Relaxed structures: WSnO4

Biaxial strain was applied to WSnO4 in the (110) plane. Positive strain is tensile. Indices refer to the conventional cell of the ordered crystal (P4/mmm). On the cubic axes of the simpler crystal in which Sn and W aren't told apart, (110) is of the type {100}. The atoms and the rest of the lattice relaxed, so that the only stress is the imposed one.

WSnO4 (P4/mmm), -2.4% biaxial strain in the (110) plane, relaxed in PBE (VASP):
{"group": "Cmmm", "cell": {"a": 4.915, "b": 5.084, "c": 5.001}, "sites": [["O", "8m", 0.25, 0.25, 0.2654], ["Sn", "2a", 0, 0, 0], ["W", "2c", 0, 0.5, 0.5]]}

WSnO4 (P4/mmm), -1.2% biaxial strain in the (110) plane, relaxed in PBE (VASP):
{"group": "Cmmm", "cell": {"a": 4.975, "b": 5.058, "c": 5.062}, "sites": [["O", "8m", 0.25, 0.25, 0.2667], ["Sn", "2a", 0, 0, 0], ["W", "2c", 0, 0.5, 0.5]]}

WSnO4 (P4/mmm), +1.2% biaxial strain in the (110) plane, relaxed in PBE (VASP):
{"group": "Cmmm", "cell": {"a": 5.016, "b": 5.096, "c": 5.185}, "sites": [["O", "8m", 0.25, 0.25, 0.27], ["Sn", "2a", 0, 0, 0], ["W", "2c", 0, 0.5, 0.5]]}

WSnO4 (P4/mmm), +2.4% biaxial strain in the (110) plane, relaxed in PBE (VASP):
{"group": "Cmmm", "cell": {"a": 4.999, "b": 5.156, "c": 5.247}, "sites": [["O", "8m", 0.25, 0.25, 0.2719], ["Sn", "2a", 0, 0, 0], ["W", "2c", 0, 0.5, 0.5]]}

WSnO4 (P4/mmm), +2.4% biaxial strain in the (110) plane, other dimensions held, relaxed in PBE (VASP):
{"group": "Cmmm", "cell": {"a": 5.035, "b": 5.156, "c": 5.247}, "sites": [["O", "8m", 0.25, 0.25, 0.2722], ["Sn", "2a", 0, 0, 0], ["W", "2c", 0, 0.5, 0.5]]}
